Relaxed structures from a DFT study of Si on O's site in HfZrO4 (Cmmm)

They can include metastable forms and reference structures, such as a clean host or a free molecule. Learned potentials proposed many of the starting structures, and made any amorphous part.

A periodic cell (Hf12O47SiZr12, charge -4, atomic moments summing to 1.4 μB), relaxed in r2SCAN:
72
Lattice="6.855 -6.8707 0 -6.855 -6.8707 0 0 0 -9.7154" pbc="T T T"
Si -5.106 -8.323 -9.711
Zr -3.42 -6.994 -8.171
Zr 0.124 -3.227 -8.186
O 0.023 -12.356 -8.136
Zr -0.053 -10.148 -8.109
O 3.433 -9.002 -8.109
O 0.01 -8.082 -8.127
Zr 3.37 -6.905 -8.066
O -3.44 -4.786 -8.065
O 3.414 -4.782 -8.082
O -2.949 -9.054 -7.949
O -0.085 -5.428 -7.929
O -0.485 -1.218 -7.944
Hf -0.027 -13.67 -6.49
Hf -3.361 -10.337 -6.476
O 1.387 -10.247 -6.535
O -4.823 -6.917 -6.484
O 2.036 -6.885 -6.485
Hf -0.076 -6.832 -6.484
Hf -3.359 -3.459 -6.498
O 1.419 -3.297 -6.472
O -1.256 -10.4 -6.408
O -2.097 -6.842 -6.403
O 4.697 -6.735 -6.432
O -1.324 -3.398 -6.441
O 0.043 -12.367 -4.861
Zr 0.14 -10.278 -4.86
O -3.356 -8.997 -4.859
O 3.421 -8.981 -4.859
O -0.003 -8.181 -4.861
Zr -3.482 -6.902 -4.859
Zr 3.372 -6.874 -4.86
O 0.055 -5.496 -4.86
O -3.489 -4.757 -4.859
O 3.395 -4.776 -4.858
Zr 0.022 -3.385 -4.861
O -0.055 -1.254 -4.861
O -1.257 -10.4 -3.313
O -2.099 -6.842 -3.314
O 4.696 -6.739 -3.286
O -1.324 -3.399 -3.277
Hf -0.028 -13.668 -3.235
Hf -3.362 -10.338 -3.244
O 1.385 -10.247 -3.184
O -4.824 -6.921 -3.232
O 2.035 -6.884 -3.235
Hf -0.078 -6.831 -3.239
Hf -3.36 -3.461 -3.22
O 1.419 -3.295 -3.246
O -2.943 -9.056 -1.767
O -0.087 -5.429 -1.793
O -0.476 -1.215 -1.775
Zr 3.366 -6.904 -1.653
O -3.439 -4.788 -1.654
O 0.02 -12.355 -1.587
Zr -0.057 -10.147 -1.611
O 3.433 -9.002 -1.61
O 0.011 -8.08 -1.593
O 3.413 -4.783 -1.638
Zr -3.421 -7 -1.546
Zr 0.123 -3.225 -1.534
O -1.344 -10.363 0
O 1.332 -10.265 -0.003
O 2.056 -6.904 -0.001
O 4.635 -6.825 -0.003
Hf 6.618 -6.765 -0.005
O -1.966 -6.747 -0.002
Hf 0.065 -6.391 -0.005
O 1.257 -4.255 -0.006
Hf -3.422 -3.552 -0.002
O -1.374 -3.486 -0.004
Hf 3.35 -3.425 -0.001

A periodic cell (Hf12O47SiZr12, charge -3, atomic moments summing to 0.7 μB), relaxed in r2SCAN:
72
Lattice="6.855 -6.8707 0 -6.855 -6.8707 0 0 0 -9.7154" pbc="T T T"
Zr 0.125 -3.21 -8.202
O 0.015 -12.355 -8.142
Zr -0.041 -10.163 -8.119
O 3.431 -9.008 -8.106
O -0.022 -8.075 -8.146
Zr -3.352 -7.011 -8.105
Zr 3.367 -6.894 -8.077
O -3.46 -4.822 -8.112
O 3.421 -4.782 -8.095
O -0.088 -5.438 -7.963
O -0.467 -1.216 -7.955
O -2.942 -9.059 -7.945
Hf -0.034 -13.66 -6.499
Hf -3.354 -10.365 -6.469
O 1.393 -10.256 -6.546
O -4.81 -6.926 -6.509
O 2.038 -6.89 -6.489
Hf -0.048 -6.826 -6.487
Hf -3.358 -3.486 -6.511
O -1.321 -3.415 -6.462
O 1.422 -3.299 -6.49
O -1.253 -10.401 -6.413
O -2.098 -6.878 -6.401
O 4.7 -6.741 -6.444
O 0.067 -12.37 -4.869
Zr 0.142 -10.272 -4.867
O -3.365 -9.009 -4.865
O 3.426 -9.011 -4.868
O 0.014 -8.175 -4.867
Zr -3.519 -6.924 -4.869
Zr 3.388 -6.905 -4.868
O 0.048 -5.495 -4.869
O -3.479 -4.783 -4.867
O 3.396 -4.797 -4.864
Zr 0.024 -3.374 -4.866
O -0.045 -1.251 -4.868
Hf -3.359 -10.361 -3.26
O -1.254 -10.41 -3.329
O -2.095 -6.876 -3.34
Hf -0.045 -6.822 -3.251
O 4.7 -6.745 -3.292
O -1.321 -3.413 -3.273
Hf -0.032 -13.655 -3.237
O 1.389 -10.253 -3.185
O -4.807 -6.926 -3.224
O 2.04 -6.889 -3.244
Hf -3.36 -3.483 -3.226
O 1.422 -3.303 -3.248
O -2.915 -9.059 -1.787
O -0.086 -5.437 -1.77
O -0.462 -1.212 -1.781
Zr 3.371 -6.893 -1.658
O 0.005 -12.352 -1.593
Zr -0.062 -10.158 -1.618
O 3.434 -9.008 -1.629
O -0.025 -8.073 -1.591
Zr -3.337 -7.007 -1.633
O -3.453 -4.822 -1.625
O 3.422 -4.78 -1.636
Zr 0.128 -3.207 -1.529
O -1.347 -10.364 -0.002
O 1.33 -10.249 -0.015
Si -5.017 -8.196 -0.022
O 2.043 -6.889 -0.01
O 4.629 -6.855 -0.009
Hf 6.615 -6.77 -0.009
O -2.049 -6.705 -0.007
Hf 0.048 -6.447 -0.009
O 1.312 -4.166 -0.005
Hf -3.415 -3.499 -0.011
O -1.373 -3.477 -0.01
Hf 3.359 -3.402 -0.006

A periodic cell (Hf12O47SiZr12, charge -2), relaxed in r2SCAN:
72
Lattice="6.855 -6.8707 0 -6.855 -6.8707 0 0 0 -9.7154" pbc="T T T"
O 2.118 -6.836 -9.688
O -1.304 -3.431 -9.697
Si -0.858 -12.261 -8.091
Zr 0.223 -10.105 -8.101
O 3.422 -8.969 -8.1
O -3.46 -8.934 -8.099
O -0.058 -8.085 -8.1
Zr -3.422 -6.82 -8.098
Zr 3.694 -6.793 -8.097
O 0.034 -5.533 -8.097
O -3.452 -4.72 -8.098
O 3.255 -4.679 -8.101
Zr 0.132 -3.476 -8.099
O 0.139 -1.397 -8.102
Hf -3.367 -10.245 -6.478
Hf 3.49 -10.237 -6.471
O -4.767 -6.9 -6.464
Hf 0.048 -6.855 -6.46
O -2.074 -6.844 -6.478
O 2.119 -6.835 -6.512
O -1.303 -3.428 -6.5
O 1.408 -10.228 -6.422
O -1.357 -9.96 -6.378
O 1.369 -3.411 -6.421
Hf 0.006 -0.157 -6.447
O 4.759 -7.295 -6.299
O -0.009 -12.446 -4.851
Zr -0.029 -10.362 -4.886
Zr -3.428 -6.876 -4.86
Zr 3.388 -6.907 -4.863
O -0.009 -5.558 -4.856
O -3.408 -4.776 -4.906
O 3.51 -4.769 -4.906
O -3.493 -8.983 -4.806
O 3.372 -9.03 -4.787
O 0.076 -8.18 -4.848
Zr -0.005 -3.462 -4.843
O 0.021 -1.396 -4.74
O 1.323 -10.359 -3.24
O -1.353 -10.288 -3.243
O -2.078 -6.884 -3.241
Hf -0.002 -6.915 -3.241
O 2.06 -6.853 -3.239
O 4.756 -6.855 -3.242
Hf 6.824 -6.863 -3.242
O -4.767 -6.799 -3.24
O 1.36 -3.557 -3.241
Hf -3.473 -3.509 -3.241
O -1.367 -3.508 -3.242
Hf 3.427 -3.485 -3.243
O -3.49 -8.982 -1.677
O 3.375 -9.029 -1.694
O 0.023 -1.394 -1.738
O -0.015 -12.445 -1.631
Zr -0.03 -10.356 -1.601
O 0.071 -8.18 -1.632
Zr -3.429 -6.875 -1.621
Zr 3.389 -6.904 -1.618
O -0.008 -5.557 -1.627
O -3.407 -4.776 -1.577
O 3.509 -4.767 -1.577
Zr -0.005 -3.458 -1.639
O 4.76 -7.287 -0.181
O 1.407 -10.234 -0.064
O -1.358 -9.97 -0.1
O 1.367 -3.413 -0.062
Hf -3.369 -10.243 -0.006
Hf 3.491 -10.237 -0.012
O -4.767 -6.893 -0.018
O -2.075 -6.844 -0.004
Hf 0.049 -6.848 -0.022
Hf 0.003 -0.141 -0.035

A periodic cell (Hf12O47SiZr12), relaxed in r2SCAN:
72
Lattice="6.855 -6.8707 0 -6.855 -6.8707 0 0 0 -9.7154" pbc="T T T"
Hf 3.499 -10.228 -9.713
O -2.071 -6.815 -9.714
O 2.098 -6.846 -9.68
O -1.294 -3.352 -9.705
Hf 3.387 -3.404 -9.703
O -1.294 -10.685 -9.464
Si -0.89 -12.134 -8.49
O -3.399 -8.954 -8.111
O 3.363 -8.984 -8.051
O -0.084 -8.081 -8.081
Zr -3.415 -6.822 -8.1
Zr 3.635 -6.82 -8.088
O 0.012 -5.49 -8.107
O -3.439 -4.716 -8.1
O 3.332 -4.712 -8.075
Zr 0.092 -3.432 -8.071
O 0.059 -1.314 -8.08
Zr 0.391 -10.027 -7.938
Hf -3.338 -10.243 -6.462
O -4.812 -6.813 -6.514
O -2.099 -6.831 -6.471
O 2.075 -6.83 -6.509
Hf 6.758 -6.791 -6.535
O -1.28 -3.43 -6.479
O 1.398 -3.407 -6.457
O -1.29 -10.062 -6.438
Hf 0.005 -6.757 -6.442
Hf -3.318 -3.412 -6.436
O 1.441 -10.295 -6.295
O 4.736 -7.157 -6.324
O -0.077 -12.367 -4.895
O 0.027 -8.16 -4.867
Zr -3.502 -6.867 -4.878
Zr 3.336 -6.895 -4.857
O -3.393 -4.776 -4.866
O 3.506 -4.749 -4.876
Zr 0.065 -3.369 -4.853
O 0.044 -1.28 -4.925
Zr -0.065 -10.284 -4.803
O -3.442 -8.98 -4.813
O 3.402 -9.017 -4.796
O 0.01 -5.517 -4.816
O -2.099 -6.875 -3.264
O 4.734 -6.842 -3.255
Hf 6.797 -6.835 -3.312
O -1.34 -3.475 -3.273
O 1.329 -10.375 -3.182
O -1.33 -10.306 -3.162
Hf -0.037 -6.926 -3.233
O 2.026 -6.903 -3.222
O -4.785 -6.825 -3.232
Hf -3.429 -3.487 -3.234
O 1.379 -3.478 -3.226
Hf 3.446 -3.475 -3.22
O -0.01 -1.422 -1.865
O 3.374 -9.024 -1.677
Zr -0.036 -3.508 -1.665
O 0.005 -12.487 -1.644
Zr 0.063 -10.42 -1.581
O -3.328 -8.999 -1.597
O -0.054 -8.241 -1.565
Zr -3.395 -6.86 -1.632
Zr 3.389 -6.905 -1.619
O -0.002 -5.571 -1.629
O -3.383 -4.762 -1.564
O 3.446 -4.764 -1.572
O 4.75 -7.24 -0.164
Hf 0.07 -0.344 -0.14
O 1.406 -10.209 -0.009
O -4.762 -6.96 -0.033
Hf 0.038 -6.851 -0.004
O 1.353 -3.352 -0.046

A periodic cell (Hf12O47SiZr12, charge +2), relaxed in r2SCAN:
72
Lattice="6.855 -6.8707 0 -6.855 -6.8707 0 0 0 -9.7154" pbc="T T T"
O 1.419 -10.376 -9.683
O -4.848 -6.886 -9.704
O 2.037 -6.788 -9.683
O -1.286 -3.354 -9.706
O -1.261 -10.466 -9.61
Si -1.192 -11.88 -8.554
O -3.444 -9.014 -8.104
O -0.055 -8.048 -8.093
Zr 3.379 -7.036 -8.119
Zr -3.465 -6.865 -8.106
O -0.037 -5.477 -8.093
O -3.375 -4.771 -8.102
O 3.954 -4.839 -8.148
Zr 0.077 -3.415 -8.074
O 0.035 -1.267 -8.063
O 3.269 -9.063 -8.042
Zr 0.404 -9.982 -7.93
O -2.118 -6.861 -6.473
O 4.769 -6.91 -6.514
O -4.819 -6.805 -6.49
O 2.063 -6.819 -6.516
O 1.446 -3.482 -6.494
O -1.264 -3.405 -6.469
Hf -3.303 -10.219 -6.418
O -1.26 -10.065 -6.448
Hf -0.047 -6.768 -6.441
Hf -3.307 -3.519 -6.427
Hf -0.022 -0.06 -6.38
O 1.459 -10.361 -6.296
O -0.089 -12.402 -4.868
O 3.483 -8.991 -4.869
O 0.018 -8.164 -4.873
Zr 3.406 -6.888 -4.873
O 3.529 -4.751 -4.881
O 0.022 -1.314 -4.861
Zr -0.036 -10.295 -4.805
O -3.41 -8.993 -4.828
Zr -3.447 -6.867 -4.843
O -0.021 -5.527 -4.812
O -3.358 -4.787 -4.83
Zr 0.093 -3.45 -4.843
O 2.047 -6.881 -3.279
Hf -3.389 -3.427 -3.25
O -1.305 -3.437 -3.263
Hf -0.05 -13.675 -3.23
O 1.37 -10.355 -3.225
O -1.305 -10.299 -3.162
O -2.113 -6.904 -3.226
Hf -0.039 -6.932 -3.231
O 4.728 -6.865 -3.237
O -4.808 -6.834 -3.245
O 1.404 -3.469 -3.225
Hf 3.479 -3.504 -3.223
O -0.018 -1.379 -1.759
O 3.317 -9.029 -1.651
Zr 0.005 -3.482 -1.658
O -0.033 -12.453 -1.589
Zr 0.12 -10.333 -1.596
O -3.376 -8.988 -1.62
O 0.004 -8.214 -1.558
Zr 3.349 -6.907 -1.636
Zr -3.486 -6.841 -1.625
O -0.025 -5.55 -1.649
O -3.36 -4.761 -1.612
O 3.474 -4.773 -1.571
Hf -3.444 -10.214 -0.06
O 4.65 -7.305 -0.097
Hf -0.096 -0.237 -0.093
O -2.129 -6.862 -0.008
Hf -0.058 -6.787 -0.01
Hf -3.344 -3.448 -0.024
O 1.396 -3.45 -0.003

A periodic cell (Hf12O47SiZr12, charge +2, atomic moments summing to 1.2 μB), relaxed in r2SCAN:
72
Lattice="6.855 -6.8707 0 -6.855 -6.8707 0 0 0 -9.7154" pbc="T T T"
O -2.1 -6.899 -9.703
O -1.323 -3.452 -9.694
O 4.758 -6.689 -9.414
Zr 0.052 -10.433 -8.094
O -3.496 -8.968 -8.096
O 3.384 -9.022 -8.095
O 0.204 -8.198 -8.097
Zr 2.942 -7.112 -8.097
Zr -3.435 -6.854 -8.097
O 0.067 -5.591 -8.096
Si 5.218 -5.552 -8.096
O -3.405 -4.773 -8.097
O 3.637 -4.816 -8.097
Zr 0.03 -3.488 -8.097
O 0.073 -1.292 -8.097
O 4.756 -6.688 -6.777
O -2.1 -6.898 -6.491
Hf -0.06 -6.935 -6.457
O -4.768 -6.82 -6.462
O -1.323 -3.452 -6.5
O 1.372 -3.448 -6.475
O 1.392 -10.378 -6.432
Hf -3.408 -10.18 -6.421
O -1.36 -10.138 -6.429
Hf -3.408 -3.488 -6.447
Hf 0.106 -0.129 -6.399
O 2.039 -6.845 -6.347
O -0.03 -12.459 -4.852
Zr 0.009 -10.333 -4.862
O 3.51 -8.929 -4.907
O -0.029 -5.582 -4.862
O 3.477 -4.73 -4.884
Zr 0.001 -3.51 -4.852
O -3.458 -8.941 -4.825
O 0.024 -8.209 -4.835
Zr -3.387 -6.822 -4.825
Zr 3.491 -6.812 -4.845
O -3.382 -4.735 -4.817
O -0.068 -1.358 -4.838
Hf -3.408 -10.305 -3.239
O -1.34 -10.325 -3.238
O 1.378 -10.281 -3.237
Hf 3.445 -10.209 -3.238
Hf -6.835 -6.86 -3.24
O -4.761 -6.856 -3.239
O -2.055 -6.876 -3.238
Hf 0.045 -6.905 -3.239
O 2.16 -6.829 -3.239
O 4.792 -6.846 -3.239
O -1.331 -3.45 -3.239
O 1.357 -3.481 -3.24
O -3.457 -8.941 -1.652
Zr -3.389 -6.822 -1.654
O -3.384 -4.734 -1.66
O -0.031 -12.46 -1.627
Zr 0.01 -10.334 -1.612
O 3.511 -8.928 -1.571
O 0.023 -8.209 -1.642
Zr 3.488 -6.81 -1.636
O -0.027 -5.583 -1.615
O 3.477 -4.73 -1.594
Zr 0.002 -3.511 -1.626
O -0.066 -1.359 -1.643
Hf -3.408 -10.18 -0.055
O 2.039 -6.845 -0.13
Hf 0.102 -0.13 -0.081
O 1.392 -10.375 -0.043
O -1.361 -10.144 -0.045
Hf -0.061 -6.934 -0.02
O -4.769 -6.82 -0.016
Hf -3.408 -3.487 -0.031
O 1.371 -3.447 -0.004

A periodic cell (Hf12O47SiZr12, charge +4), relaxed in r2SCAN:
72
Lattice="6.855 -6.8707 0 -6.855 -6.8707 0 0 0 -9.7154" pbc="T T T"
O -1.377 -10.371 -9.702
O 2.071 -6.864 -9.702
O 1.313 -3.424 -9.709
O 1.359 -10.608 -9.581
O -4.865 -6.584 -9.574
Si 1.555 -12.062 -8.676
O -3.363 -9.038 -8.084
O 3.416 -8.995 -8.104
O -0.104 -8.119 -8.078
Zr 3.417 -6.856 -8.079
O -0.013 -5.529 -8.09
O -3.728 -4.838 -8.127
O 3.387 -4.77 -8.086
Zr -0.014 -3.451 -8.079
O -0.019 -1.279 -8.104
Zr -0.285 -10.068 -8.003
Zr -3.163 -7.062 -8.009
O 1.262 -10.289 -6.565
O -4.737 -6.895 -6.561
O 2.104 -6.867 -6.466
O 4.827 -6.821 -6.507
O -1.417 -3.476 -6.505
O 1.284 -3.429 -6.461
O -1.417 -10.376 -6.409
Hf 3.367 -10.23 -6.435
O -2.041 -6.824 -6.396
Hf 0.067 -6.788 -6.414
Hf 3.329 -3.506 -6.42
Hf 0.037 -0.127 -6.398
O 0.047 -12.446 -4.894
O -3.465 -8.966 -4.877
O 3.385 -8.976 -4.861
O 0.004 -8.222 -4.889
O -3.503 -4.742 -4.877
O 0.002 -1.339 -4.85
Zr 0.031 -10.33 -4.843
Zr -3.493 -6.852 -4.839
Zr 3.475 -6.843 -4.85
O 0 -5.567 -4.794
O 3.385 -4.752 -4.809
Zr -0.087 -3.487 -4.843
Hf -0.008 -13.693 -3.253
O 2.071 -6.895 -3.267
O 1.315 -3.438 -3.268
O 1.307 -10.356 -3.2
O -1.361 -10.321 -3.227
Hf 3.394 -10.329 -3.248
Hf -3.471 -10.23 -3.237
Hf 0.003 -6.983 -3.237
O -2.101 -6.886 -3.225
O 4.772 -6.858 -3.222
O -4.781 -6.836 -3.204
O -1.385 -3.456 -3.223
Zr 3.352 -6.809 -1.658
O -0.003 -5.596 -1.65
Zr 0.032 -3.534 -1.666
O 0.01 -1.394 -1.709
O -0.034 -12.487 -1.565
Zr -0.089 -10.366 -1.643
O 3.363 -8.951 -1.643
O -3.485 -8.94 -1.561
O 0.023 -8.256 -1.55
Zr -3.381 -6.825 -1.649
O -3.424 -4.72 -1.583
O 3.385 -4.732 -1.64
Hf 3.533 -10.145 -0.08
Hf -0.158 -0.263 -0.143
O 4.742 -6.889 -0.012
O -2.082 -6.844 -0.008
Hf 0.026 -6.823 -0.019
Hf 3.367 -3.483 -0.014
O -1.34 -3.398 -0.01

A periodic cell (Hf12O47SiZr12, charge -1, atomic moments summing to 0.6 μB), relaxed in r2SCAN:
72
Lattice="6.855 -6.8707 0 -6.855 -6.8707 0 0 0 -9.7154" pbc="T T T"
O -1.297 -3.42 -9.714
O 2.11 -6.807 -9.646
Si -1.121 -12.154 -8.1
Zr 0.239 -10.11 -8.095
O -3.509 -8.981 -8.097
O 3.416 -9.041 -8.098
O -0.013 -8.088 -8.098
Zr 3.646 -6.993 -8.099
Zr -3.47 -6.849 -8.099
O -0.015 -5.507 -8.1
O -3.436 -4.761 -8.099
O 3.906 -4.753 -8.1
Zr 0.092 -3.43 -8.098
O 0.085 -1.332 -8.1
O 2.11 -6.804 -6.554
O -4.803 -6.875 -6.462
O -2.099 -6.872 -6.484
Hf 6.781 -6.935 -6.457
Hf 0.013 -6.827 -6.47
O 1.41 -3.482 -6.477
O -1.297 -3.42 -6.483
O 1.419 -10.294 -6.423
Hf -3.337 -10.202 -6.433
O -1.329 -9.959 -6.395
Hf -3.358 -3.443 -6.448
O 4.73 -7.306 -6.279
Zr -0.002 -10.332 -4.87
O 0.084 -8.163 -4.86
Zr -3.46 -6.872 -4.861
Zr 3.35 -6.908 -4.868
O -0.017 -5.54 -4.855
O -3.384 -4.786 -4.875
O 3.519 -4.768 -4.91
O -0.044 -12.423 -4.839
O -3.473 -8.99 -4.806
O 3.348 -9.039 -4.812
Zr 0.033 -3.44 -4.848
O 0.036 -1.365 -4.793
O -1.338 -10.267 -3.24
O 1.342 -10.348 -3.238
O -2.098 -6.899 -3.242
Hf -0.031 -6.9 -3.242
O 4.726 -6.877 -3.242
Hf 6.799 -6.872 -3.243
O -4.789 -6.816 -3.242
O 2.041 -6.841 -3.241
Hf -3.444 -3.47 -3.24
O -1.333 -3.46 -3.241
O 1.383 -3.532 -3.241
Hf 3.455 -3.515 -3.241
O -3.471 -8.99 -1.678
O 3.346 -9.038 -1.669
O 0.035 -1.365 -1.692
O -0.045 -12.426 -1.647
Zr -0.005 -10.334 -1.605
O 0.082 -8.164 -1.623
Zr -3.46 -6.871 -1.623
Zr 3.351 -6.907 -1.616
O -0.017 -5.541 -1.627
O -3.383 -4.785 -1.605
O 3.518 -4.766 -1.571
Zr 0.032 -3.441 -1.633
O 4.73 -7.306 -0.203
O 1.417 -10.296 -0.056
O -1.333 -9.959 -0.084
Hf -3.339 -10.198 -0.048
O -4.803 -6.876 -0.022
O -2.099 -6.874 0.001
Hf 6.782 -6.934 -0.029
Hf 0.013 -6.829 -0.013
O 1.409 -3.48 -0.005
Hf -3.359 -3.441 -0.032

A periodic cell (Hf12O47SiZr12, charge +1, atomic moments summing to 0.6 μB), relaxed in r2SCAN:
72
Lattice="6.855 -6.8707 0 -6.855 -6.8707 0 0 0 -9.7154" pbc="T T T"
O 2.086 -6.792 -9.653
O -1.281 -3.369 -9.71
O -1.275 -10.498 -9.546
Si -1.186 -11.965 -8.423
O -3.457 -8.993 -8.102
O 3.334 -9.045 -8.053
O -0.055 -8.067 -8.095
Zr 3.585 -7 -8.117
Zr -3.444 -6.848 -8.105
O -0.032 -5.476 -8.095
O -3.403 -4.753 -8.107
O 3.906 -4.782 -8.084
Zr 0.084 -3.407 -8.077
O 0.064 -1.276 -8.079
Zr 0.403 -10.007 -7.975
O 2.078 -6.81 -6.552
O -1.266 -10.055 -6.452
O -2.11 -6.859 -6.471
Hf 6.781 -6.868 -6.452
O -4.824 -6.802 -6.501
O 1.438 -3.474 -6.489
O -1.269 -3.408 -6.473
Hf -3.313 -10.208 -6.421
Hf -0.013 -6.766 -6.45
Hf -3.312 -3.485 -6.433
O 1.45 -10.352 -6.326
O 4.734 -7.117 -6.345
O -0.089 -12.389 -4.876
O 0.039 -8.16 -4.874
Zr -3.482 -6.865 -4.859
Zr 3.332 -6.899 -4.877
O 3.513 -4.753 -4.881
O 0.032 -1.303 -4.889
Zr -0.032 -10.293 -4.816
O -3.42 -8.986 -4.815
O 3.403 -9.021 -4.837
O -0.008 -5.521 -4.818
O -3.365 -4.787 -4.847
Zr 0.081 -3.415 -4.848
Hf 6.78 -6.835 -3.267
O -1.313 -3.433 -3.26
O 1.347 -10.37 -3.208
O -1.317 -10.277 -3.181
O -2.12 -6.893 -3.24
Hf -0.061 -6.927 -3.228
O 2.015 -6.893 -3.242
O 4.712 -6.871 -3.249
O -4.811 -6.829 -3.241
O 1.399 -3.464 -3.227
Hf 3.472 -3.504 -3.227
Hf -3.412 -3.45 -3.245
O 0.013 -1.372 -1.752
O 3.313 -9.037 -1.671
Zr 0.005 -3.468 -1.655
O -0.054 -12.446 -1.638
Zr 0.073 -10.357 -1.591
O -3.364 -8.994 -1.61
O -0.017 -8.215 -1.558
Zr 3.341 -6.913 -1.635
Zr -3.475 -6.844 -1.622
O -0.013 -5.548 -1.643
O -3.362 -4.767 -1.597
O 3.482 -4.768 -1.57
O 4.692 -7.362 -0.188
Hf -0.083 -0.183 -0.093
O 1.428 -10.303 -0.007
Hf -3.43 -10.219 -0.042
O -4.828 -6.884 -0.002
O -2.106 -6.852 -0.007
Hf -0.005 -6.795 -0.003
O 1.401 -3.461 -0.003
Hf -3.338 -3.419 -0.026

A periodic cell (Hf12O47SiZr12, charge +3, atomic moments summing to 0.7 μB), relaxed in r2SCAN:
72
Lattice="6.855 -6.8707 0 -6.855 -6.8707 0 0 0 -9.7154" pbc="T T T"
O 1.368 -10.627 -9.664
O 2.074 -6.856 -9.7
O 1.318 -3.421 -9.706
O -4.833 -6.592 -9.559
Si 1.48 -12.065 -8.679
O -3.404 -9.023 -8.08
O 3.418 -8.991 -8.111
O -0.044 -8.159 -8.081
Zr 3.418 -6.853 -8.084
O -0.02 -5.547 -8.09
O -3.755 -4.822 -8.139
O 3.402 -4.766 -8.095
Zr -0.007 -3.467 -8.079
O -0.025 -1.297 -8.092
Zr -0.211 -10.176 -8.003
Zr -3.181 -7.046 -8.019
O -4.738 -6.881 -6.555
O 2.112 -6.867 -6.461
O 4.825 -6.813 -6.508
O -1.41 -3.476 -6.513
O 1.297 -3.447 -6.463
O -1.406 -10.404 -6.414
O 1.305 -10.169 -6.439
Hf 3.356 -10.223 -6.434
O -2.039 -6.831 -6.409
Hf 0.068 -6.835 -6.428
Hf 3.349 -3.497 -6.429
Hf 0.04 -0.096 -6.408
O 0.044 -12.438 -4.886
O -3.458 -8.964 -4.879
O -0.031 -8.205 -4.862
Zr 3.483 -6.842 -4.851
O -3.479 -4.74 -4.875
Zr -0.09 -3.488 -4.854
O 0.006 -1.337 -4.873
Zr 0.018 -10.316 -4.837
O 3.441 -8.968 -4.846
Zr -3.474 -6.846 -4.845
O -0.003 -5.567 -4.817
O 3.398 -4.749 -4.813
O 2.072 -6.887 -3.277
O 1.319 -3.455 -3.282
Hf -0.006 -13.704 -3.245
O -1.373 -10.309 -3.215
O 1.317 -10.347 -3.207
Hf 3.399 -10.325 -3.244
Hf -3.468 -10.235 -3.24
Hf -0.006 -6.952 -3.232
O -2.106 -6.878 -3.215
O 4.77 -6.861 -3.216
O -4.775 -6.826 -3.221
O -1.375 -3.455 -3.22
Zr 3.34 -6.814 -1.657
Zr 0.044 -3.522 -1.664
O 0.053 -1.388 -1.724
O -0.048 -12.481 -1.594
Zr -0.086 -10.372 -1.632
O 3.362 -8.954 -1.636
O -3.514 -8.937 -1.575
O 0.043 -8.247 -1.573
Zr -3.407 -6.828 -1.64
O 0.006 -5.59 -1.63
O -3.406 -4.728 -1.593
O 3.381 -4.732 -1.637
Hf 3.525 -10.171 -0.073
Hf -0.168 -0.256 -0.106
O -1.393 -10.299 -0.011
O -2.077 -6.861 -0.014
Hf 0.022 -6.864 -0.01
O 4.729 -6.903 -0.02
Hf 3.385 -3.469 -0.015
O -1.339 -3.398 -0.013

A periodic cell (Hf12O47SiZr12, charge +6), relaxed in r2SCAN:
72
Lattice="6.855 -6.8707 0 -6.855 -6.8707 0 0 0 -9.7154" pbc="T T T"
O 4.731 -6.929 -9.708
O -2.077 -6.799 -9.674
Hf 0.047 -6.824 -9.714
O 2.089 -6.84 -9.687
O -1.35 -3.351 -9.666
O 1.335 -10.516 -9.525
O -4.889 -6.496 -9.49
Si 1.653 -11.937 -8.729
Zr -0.705 -10.035 -8.143
O -2.947 -9.098 -8.067
Zr 3.407 -6.819 -8.052
O 0.018 -5.526 -8.074
O 3.461 -4.726 -8.081
Zr 0.077 -3.437 -8.082
O 0.012 -1.277 -8.085
O 3.35 -8.974 -8.025
O -0.023 -8.195 -8.047
Zr -3.163 -7.081 -7.966
O -3.764 -4.737 -8.013
O 0.245 -12.122 -7.919
O -4.711 -6.959 -6.56
O 4.821 -6.825 -6.48
O -1.29 -3.439 -6.466
O 1.358 -3.39 -6.464
O -2.028 -6.77 -6.394
Hf 0.085 -6.782 -6.403
O 2.12 -6.791 -6.436
Hf 3.365 -3.528 -6.354
Hf -3.192 -3.336 -6.419
Hf 0.028 -0.063 -6.407
O -1.371 -10.412 -6.334
O 0.098 -12.384 -4.87
O -3.415 -8.952 -4.855
O 3.384 -8.972 -4.877
O 0.046 -8.25 -4.894
O -3.555 -4.706 -4.93
Zr -3.502 -6.831 -4.831
Zr 3.492 -6.833 -4.819
O 0.034 -5.548 -4.79
Zr 0.041 -3.444 -4.793
O 0.031 -1.304 -4.828
Zr -0.2 -10.312 -4.662
O 3.418 -4.718 -4.744
Hf 3.382 -10.32 -3.26
O 2.084 -6.88 -3.255
O -1.389 -3.467 -3.258
Hf 0.021 -13.684 -3.24
O 1.3 -10.341 -3.236
Hf -3.505 -10.161 -3.183
Hf 0.034 -6.944 -3.226
O -4.746 -6.799 -3.177
O -2.088 -6.84 -3.218
O 4.799 -6.811 -3.203
O 1.315 -3.396 -3.192
O -1.378 -10.293 -3.108
O 3.366 -8.91 -1.686
Zr 3.369 -6.764 -1.655
O -0.009 -1.381 -1.684
Zr 0.068 -10.345 -1.594
Zr -3.332 -6.775 -1.632
O -0.002 -5.583 -1.623
O 3.34 -4.699 -1.641
Zr -0.066 -3.522 -1.648
O 0.026 -12.468 -1.518
O -3.521 -8.879 -1.514
O 0.056 -8.242 -1.539
O -3.461 -4.648 -1.513
O -1.454 -10.396 -0.189
Hf 3.552 -10.004 -0.08
Hf -0.168 -0.253 -0.123
Hf 3.316 -3.481 -0.049
O 1.3 -3.381 -0.001
